Relaxed structures from a DFT study of interstitial C in AlAs (F-43m)

They can include metastable forms and reference structures, such as a clean host or a free molecule. Learned potentials proposed many of the starting structures, and made any amorphous part.

A periodic cell (Al27As27C, charge -1, atomic moments summing to 0.5 μB), relaxed in r2SCAN:
55
Lattice="-8.5181 0 8.5181 0 8.5181 8.5181 -8.5181 8.5181 0" pbc="T T T"
Al -0.379 0.394 0.25
Al -2.934 0.041 2.96
As -4.22 4.226 4.234
As -7.07 7.074 4.189
As -9.921 9.956 4.282
Al -5.634 5.667 5.624
Al -8.476 8.491 5.636
Al -11.329 11.359 5.721
As -9.909 7.073 7.048
As -12.817 9.845 7.036
As -7.045 9.918 7.044
As -9.803 12.823 7.039
As -7.057 4.249 7.051
As -4.208 7.081 7.062
As -7.955 15.434 8.112
Al -11.391 2.881 8.513
Al -8.476 5.669 8.475
Al -11.352 8.489 8.474
Al -5.638 8.498 8.483
Al -14.161 11.325 8.461
Al -8.459 11.346 8.485
Al -11.259 14.203 8.48
As -12.798 7.014 9.801
As -12.701 12.737 9.848
As -9.911 4.268 9.911
As -7.051 7.074 9.911
As -9.879 9.887 9.874
As -4.253 9.934 9.932
As -6.974 12.737 9.85
As -15.597 10.011 9.965
As -10.097 15.668 10.099
Al -14.174 8.451 11.249
Al -8.447 14.189 11.2
Al -11.333 5.682 11.334
Al -8.479 8.495 11.349
Al -11.293 11.311 11.284
Al -14.114 14.141 11.286
Al -8.51 2.866 11.374
Al -5.688 11.302 11.367
As -12.715 9.853 12.67
As -15.523 12.723 12.706
As -9.856 12.756 12.668
As -9.809 7.028 12.804
As -7.044 9.833 12.839
As -12.783 15.559 12.784
Al -11.295 8.465 14.139
Al -14.11 11.278 14.104
Al -8.472 11.352 14.135
Al -11.281 14.139 14.109
Al -16.644 14.265 14.221
Al -14.296 16.729 14.292
C -15.158 15.233 15.193
As -10.039 10.07 15.523
As -12.701 12.714 15.506
Al -14.221 14.211 16.664
